Relaxed structures: La3Ti4O12

One point defect at a time was put into La3Ti4O12: La vacancy (site 3 of 3); H interstitial. The perfect cell has 38 atoms. Its lattice was held, and the atoms relaxed.

A neutral La vacancy (site 3 of 3) in La3Ti4O12 (Amm2), 38-atom cell, relaxed in r2SCAN:
{"group": "Pmm2", "cell": {"a": 7.729, "b": 7.776, "c": 7.837}, "sites": [["La", "1a", 0, 0, 0.5089], ["La", "1a", 0, 0, 0.9964], ["La", "1c", 0.5, 0, 0.0032], ["La", "1c", 0.5, 0, 0.5028], ["La", "1d", 0.5, 0.5, 0.0171], ["O", "2e", 0.223, 0, 0.7521], ["O", "2e", 0.278, 0, 0.2436], ["O", "2f", 0.2451, 0.5, 0.2335], ["O", "2f", 0.2902, 0.5, 0.765], ["O", "2g", 0, 0.2065, 0.2471], ["O", "2g", 0, 0.253, 0.7457], ["O", "2h", 0.5, 0.2089, 0.7493], ["O", "2h", 0.5, 0.2607, 0.2367], ["O", "4i", 0.2504, 0.225, 0.4972], ["O", "4i", 0.2582, 0.2368, 0.9957], ["Ti", "4i", 0.2448, 0.2614, 0.2609], ["Ti", "4i", 0.2462, 0.2644, 0.7512]]}

A neutral La vacancy (site 3 of 3) in La3Ti4O12 (Amm2), 38-atom cell, relaxed in PBEsol:
{"group": "Pmm2", "cell": {"a": 7.681, "b": 7.727, "c": 7.804}, "sites": [["La", "1a", 0, 0, 0.5099], ["La", "1a", 0, 0, 0.9949], ["La", "1c", 0.5, 0, 0.0026], ["La", "1c", 0.5, 0, 0.5013], ["La", "1d", 0.5, 0.5, 0.0188], ["O", "2e", 0.2194, 0, 0.7535], ["O", "2e", 0.2819, 0, 0.2438], ["O", "2f", 0.2439, 0.5, 0.2322], ["O", "2f", 0.294, 0.5, 0.7667], ["O", "2g", 0, 0.2028, 0.2466], ["O", "2g", 0, 0.2557, 0.7456], ["O", "2h", 0.5, 0.2049, 0.7484], ["O", "2h", 0.5, 0.2625, 0.2371], ["O", "4i", 0.2503, 0.2235, 0.4978], ["O", "4i", 0.2588, 0.2355, 0.9965], ["Ti", "4i", 0.2449, 0.2602, 0.2598], ["Ti", "4i", 0.2468, 0.2638, 0.7508]]}

A neutral La vacancy (site 3 of 3) in La3Ti4O12 (Amm2), 38-atom cell, relaxed in r2SCAN+D3(BJ):
{"group": "Pmm2", "cell": {"a": 7.705, "b": 7.758, "c": 7.819}, "sites": [["La", "1a", 0, 0, 0.5081], ["La", "1a", 0, 0, 0.9963], ["La", "1c", 0.5, 0, 0.0024], ["La", "1c", 0.5, 0, 0.5015], ["La", "1d", 0.5, 0.5, 0.0163], ["O", "2e", 0.2257, 0, 0.7531], ["O", "2e", 0.2776, 0, 0.2435], ["O", "2f", 0.2448, 0.5, 0.2337], ["O", "2f", 0.2894, 0.5, 0.7644], ["O", "2g", 0, 0.2065, 0.2474], ["O", "2g", 0, 0.2509, 0.7465], ["O", "2h", 0.5, 0.2105, 0.7492], ["O", "2h", 0.5, 0.2603, 0.2386], ["O", "4i", 0.25, 0.2248, 0.4978], ["O", "4i", 0.2585, 0.2375, 0.9966], ["Ti", "4i", 0.2448, 0.2614, 0.2598], ["Ti", "4i", 0.2464, 0.2642, 0.7501]]}

A neutral H interstitial in La3Ti4O12 (Amm2), 38-atom cell, relaxed in r2SCAN:
39
Lattice="0 -7.7286 0 7.7762 0 0 0 0 7.8371" pbc="T T T"
La 0.063 -3.864 0.027
La 3.947 -3.864 0.111
O 6.219 0 1.73
O 2.101 -3.864 1.821
O 3.918 -6.013 1.872
Ti 2.035 -5.807 1.913
Ti 5.812 -5.795 1.943
Ti 2.035 -1.921 1.913
Ti 5.812 -1.933 1.943
O 3.918 -1.716 1.872
O 0.028 -5.564 2.019
O 0.028 -2.165 2.019
O 1.686 0 1.957
O 5.728 -3.864 2.104
La 0.194 -3.864 3.818
La 0.051 0 3.841
La 3.869 0 3.821
O 5.821 -6.164 3.92
O 1.93 -5.841 3.887
O 1.93 -1.887 3.887
O 5.821 -1.564 3.92
O 6.277 -3.864 5.619
O 7.749 -6.177 5.816
Ti 2.052 -5.794 5.849
Ti 5.801 -5.696 5.825
Ti 5.801 -2.033 5.825
Ti 2.052 -1.934 5.849
O 7.749 -1.551 5.816
O 2.237 0 5.766
O 3.909 -5.458 5.943
O 1.552 -3.864 5.87
O 3.909 -2.271 5.943
O 5.423 0 6.213
H 4.725 0 6.885
O 1.807 -5.77 7.793
O 5.947 -5.484 7.799
O 5.947 -2.244 7.799
O 1.807 -1.958 7.793
La 0.094 0 7.761

A neutral H interstitial in La3Ti4O12 (Amm2), 38-atom cell, relaxed in PBEsol:
39
Lattice="0 -7.6806 0 7.7265 0 0 0 0 7.8042" pbc="T T T"
La 0.067 -3.84 0.033
La 3.93 -3.84 0.119
O 6.199 0 1.718
O 2.097 -3.84 1.818
O 3.894 -5.988 1.856
Ti 2.017 -5.772 1.905
Ti 5.78 -5.761 1.935
Ti 2.017 -1.909 1.905
Ti 5.78 -1.92 1.935
O 3.894 -1.692 1.856
O 1.659 0 1.94
O 0.028 -5.517 2.022
O 0.028 -2.164 2.022
O 5.679 -3.84 2.092
La 0.205 -3.84 3.804
La 0.048 0 3.818
La 3.837 0 3.8
O 5.777 -6.133 3.902
O 1.927 -5.811 3.872
O 1.927 -1.87 3.872
O 5.777 -1.547 3.902
O 6.257 -3.84 5.592
O 7.703 -6.156 5.782
Ti 2.035 -5.759 5.826
Ti 5.768 -5.664 5.801
O 1.527 -3.84 5.842
Ti 5.768 -2.017 5.801
Ti 2.035 -1.922 5.826
O 7.703 -1.524 5.782
O 2.246 0 5.756
O 3.887 -5.405 5.931
O 3.887 -2.276 5.931
O 5.371 0 6.184
H 4.649 0 6.848
La 0.098 0 7.722
O 1.782 -5.734 7.761
O 5.92 -5.45 7.765
O 5.92 -2.231 7.765
O 1.782 -1.947 7.761

A neutral H interstitial in La3Ti4O12 (Amm2), 38-atom cell, relaxed in r2SCAN+D3(BJ):
39
Lattice="0 -7.7051 0 7.7578 0 0 0 0 7.8186" pbc="T T T"
La 0.062 -3.853 0.023
La 3.932 -3.853 0.105
O 6.205 0 1.725
O 2.102 -3.853 1.826
O 3.91 -6.003 1.868
Ti 2.032 -5.789 1.909
Ti 5.797 -5.778 1.938
Ti 2.032 -1.916 1.909
Ti 5.797 -1.927 1.938
O 3.91 -1.703 1.868
O 1.678 0 1.946
O 0.028 -5.545 2.009
O 0.028 -2.16 2.009
O 5.708 -3.853 2.107
La 0.188 -3.853 3.807
La 0.053 0 3.831
La 3.86 0 3.817
O 5.811 -6.146 3.911
O 1.925 -5.828 3.877
O 1.925 -1.878 3.877
O 5.811 -1.559 3.911
O 6.265 -3.853 5.607
O 7.733 -6.159 5.805
Ti 2.046 -5.776 5.835
Ti 5.787 -5.68 5.812
Ti 5.787 -2.025 5.812
Ti 2.046 -1.929 5.835
O 7.733 -1.546 5.805
O 2.237 0 5.76
O 3.901 -5.436 5.921
O 1.546 -3.853 5.852
O 3.901 -2.269 5.921
O 5.403 0 6.203
H 4.706 0 6.876
La 0.095 0 7.744
O 1.81 -5.746 7.774
O 5.93 -5.468 7.781
O 5.93 -2.237 7.781
O 1.81 -1.959 7.774
